Relaxed structures: In2Al2NAs3

One point defect at a time was put into In2Al2NAs3: Al vacancy; In vacancy (next to 2 As and 2 N). The perfect cell has 32 atoms. Its lattice was held, and the atoms relaxed.

A neutral Al vacancy in In2Al2NAs3 (Amm2), 32-atom cell, relaxed in r2SCAN:
31
Lattice="-8.0242 0 0 4.0121 -7.857 0 0 0 11.0449" pbc="T T T"
N 2.006 -3.929 0.147
As -2.006 -0.08 0.079
N -2.006 -3.929 0.224
As -2.006 -7.855 0.275
Al 2.006 -5.575 1.122
Al -6.018 -2.332 1.223
Al -2.006 -5.512 1.294
Al -2.006 -2.298 1.254
As -4.081 -5.848 2.583
As 0.069 -5.848 2.583
As -4.031 -1.949 2.628
As 0.019 -1.949 2.628
In -4.154 -3.895 4.279
In 0.142 -3.895 4.279
In -3.89 -7.792 4.418
In -0.122 -7.792 4.418
N -2.006 -7.428 5.405
N 2.006 -7.817 5.712
As -2.006 -3.826 5.691
As -6.018 -3.794 6.149
Al -2.006 -6.116 6.674
Al -2.006 -1.593 6.7
Al 2.006 -6.259 6.811
As -4.091 -2.177 7.974
As 0.079 -2.177 7.974
As -3.977 -5.981 8.15
As -0.035 -5.981 8.15
In -7.917 -0.198 9.618
In -4.119 -0.198 9.618
In -3.964 -3.971 9.924
In -0.049 -3.971 9.924

A neutral Al vacancy in In2Al2NAs3 (Amm2), 32-atom cell, relaxed in PBEsol:
31
Lattice="-8.0013 0 0 4.0007 -7.887 0 0 0 10.928" pbc="T T T"
N -6.001 -3.936 0.103
As -2 -0.085 0.085
N -2 -3.926 0.181
As -2 -7.873 0.331
Al 2 -5.584 1.073
Al -6.001 -2.359 1.204
Al -2 -2.314 1.236
Al -2 -5.496 1.271
As -4.076 -5.874 2.55
As 0.075 -5.874 2.55
As -4.02 -1.979 2.616
As 0.019 -1.979 2.616
In -4.171 -3.932 4.266
In 0.171 -3.932 4.266
In -3.892 -7.833 4.368
In -0.109 -7.833 4.368
N -2 -7.491 5.337
N 2 -7.845 5.617
As -2 -3.845 5.679
As -6.001 -3.759 6.218
Al -2 -6.165 6.592
Al -2 -1.581 6.637
Al 2 -6.3 6.735
As -4.147 -2.169 7.831
As 0.146 -2.169 7.831
As -3.963 -6.007 8.067
As -0.037 -6.007 8.067
In -7.877 -0.211 9.527
In -4.125 -0.211 9.527
In -3.954 -3.951 9.798
In -0.046 -3.951 9.798

A neutral Al vacancy in In2Al2NAs3 (Amm2), 32-atom cell, relaxed in r2SCAN+D3(BJ):
31
Lattice="-7.981 0 0 3.9905 -7.8332 0 0 0 10.9769" pbc="T T T"
N 1.995 -3.915 0.135
As -1.995 -0.091 0.064
N -1.995 -3.914 0.214
As -1.995 -7.825 0.289
Al 1.995 -5.564 1.101
Al -5.986 -2.324 1.215
Al -1.995 -2.29 1.246
Al -1.995 -5.49 1.291
As -4.066 -5.836 2.57
As 0.075 -5.836 2.57
As -4.009 -1.942 2.616
As 0.018 -1.942 2.616
In -4.145 -3.883 4.254
In 0.155 -3.883 4.254
In -3.877 -7.774 4.395
In -0.114 -7.774 4.395
N -1.995 -7.424 5.379
N 1.995 -7.787 5.671
As -1.995 -3.821 5.659
As -5.986 -3.74 6.172
Al -1.995 -6.103 6.631
Al -1.995 -1.591 6.653
Al 1.995 -6.238 6.779
As -4.09 -2.172 7.903
As 0.099 -2.172 7.903
As -3.952 -5.962 8.102
As -0.038 -5.962 8.102
In -7.86 -0.203 9.554
In -4.111 -0.203 9.554
In -3.942 -3.953 9.858
In -0.048 -3.953 9.858

A neutral In vacancy (next to 2 As and 2 N) in In2Al2NAs3 (Amm2), 32-atom cell, relaxed in r2SCAN:
{"group": "Cmm2", "cell": {"a": 8.024, "b": 15.714, "c": 11.045}, "sites": [["Al", "8f", 0.2422, 0.3985, 0.6113], ["Al", "8f", 0.2489, 0.1477, 0.1076], ["As", "4c", 0.25, 0.25, 0.5168], ["As", "4d", 0.244, 0.5, 0.017], ["As", "4e", 0, 0.1102, 0.2233], ["As", "4e", 0, 0.1255, 0.731], ["As", "4e", 0, 0.3667, 0.7417], ["As", "4e", 0, 0.3715, 0.2353], ["In", "2a", 0, 0, 0.877], ["In", "2b", 0, 0.5, 0.4089], ["In", "2b", 0, 0.5, 0.8684], ["In", "4e", 0, 0.2358, 0.3731], ["In", "4e", 0, 0.2456, 0.9022], ["N", "4c", 0.25, 0.25, 0.0137], ["N", "4d", 0.2089, 0.5, 0.5338]]}

A neutral In vacancy (next to 2 As and 2 N) in In2Al2NAs3 (Amm2), 32-atom cell, relaxed in PBEsol:
{"group": "Cmm2", "cell": {"a": 8.001, "b": 15.774, "c": 10.928}, "sites": [["Al", "8f", 0.2426, 0.3992, 0.61], ["Al", "8f", 0.2471, 0.1486, 0.1085], ["As", "4c", 0.25, 0.25, 0.5178], ["As", "4d", 0.2436, 0.5, 0.0205], ["As", "4e", 0, 0.1066, 0.2252], ["As", "4e", 0, 0.126, 0.7311], ["As", "4e", 0, 0.3662, 0.7415], ["As", "4e", 0, 0.3723, 0.2357], ["In", "2a", 0, 0, 0.8778], ["In", "2b", 0, 0.5, 0.4064], ["In", "2b", 0, 0.5, 0.8682], ["In", "4e", 0, 0.2355, 0.3705], ["In", "4e", 0, 0.2455, 0.904], ["N", "4c", 0.25, 0.25, 0.0127], ["N", "4d", 0.2099, 0.5, 0.5307]]}

A neutral In vacancy (next to 2 As and 2 N) in In2Al2NAs3 (Amm2), 32-atom cell, relaxed in r2SCAN+D3(BJ):
{"group": "Cmm2", "cell": {"a": 7.981, "b": 15.666, "c": 10.977}, "sites": [["Al", "8f", 0.2429, 0.3985, 0.6106], ["Al", "8f", 0.2482, 0.1474, 0.1083], ["As", "4c", 0.25, 0.25, 0.5169], ["As", "4d", 0.2435, 0.5, 0.0171], ["As", "4e", 0, 0.1078, 0.2252], ["As", "4e", 0, 0.1261, 0.7313], ["As", "4e", 0, 0.3664, 0.7412], ["As", "4e", 0, 0.3717, 0.2356], ["In", "2a", 0, 0, 0.8763], ["In", "2b", 0, 0.5, 0.4079], ["In", "2b", 0, 0.5, 0.8669], ["In", "4e", 0, 0.2353, 0.3724], ["In", "4e", 0, 0.2459, 0.9028], ["N", "4c", 0.25, 0.25, 0.0144], ["N", "4d", 0.2104, 0.5, 0.5324]]}
